Crystal record: Li3AgC2O6 (P1)

Li3AgC2O6 was derived from Ag2CO3 (P21/m) by replacing 75% of the Ag by Li in an ordered pattern.

How was it computed?
We optimised the atoms and lattice with plane-wave PBEsol in VASP. We then ran the hybrid HSE06@PBE (GPAW) on the result.

Computing times, on virtual CPUs of a shared server
Method | k-points | One run
PBEsol (VASP) | 9×3×6 | not given
HSE06@PBE (GPAW) | 5×2×3 | 3.5 min on 2 CPUs
One run is the wall time to compute the 12-atom cell from scratch, at fixed geometry with those k-points, plus any analysis of its bands, orbitals and charges, which differs between methods.

An atom moved by 0.8 Å as the cell relaxed, so its bonds may not be those that it was built with. The HSE06@PBE k-mesh misses a band edge, which was reached by a step of 0.12 eV along the PBEsol bands. The formation energy's elemental references include diamond-cubic C.

Where are the atoms?
data_Li3AgC2O6
_symmetry_space_group_name_H-M 'P1'
_symmetry_Int_Tables_number 1
_cell_length_a 3.164
_cell_length_b 4.674
_cell_length_c 8.915
_cell_angle_alpha 87.12
_cell_angle_beta 87.04
_cell_angle_gamma 78.5
loop_
_atom_site_label
_atom_site_fract_x
_atom_site_fract_y
_atom_site_fract_z
C1 0.1403 0.7523 0.7392
C2 0.8675 0.2574 0.2589
O1 0.7192 0.4153 0.1389
O2 0.2613 0.5912 0.6239
O3 0.9021 0.0087 0.7169
O4 0.0342 0.9865 0.2517
O5 0.837 0.3975 0.3821
O6 0.2417 0.6601 0.873
Li1 0.83 0.3437 0.5945
Li2 0.153 0.6936 0.0884
Li3 0.248 0.6787 0.4061
Ag1 0.7656 0.215 0.9264

What is known of its stability?
At 0 K, the machine-learned potential SevenNet-0 finds no imaginary vibration in a supercell of 48 atoms.

What does the calculation predict?
Band gap (eV): PBEsol gives 2.50, HSE06@PBE gives 4.17
Formation energy (eV/atom): PBEsol gives −1.634
Volume per atom (Å³): PBEsol gives 10.74

In PBEsol the gap is indirect; the valence edge is mainly Ag d and O p. The machine-learned potential SevenNet-0 disagrees on the volume per atom, giving 11.53 Å³.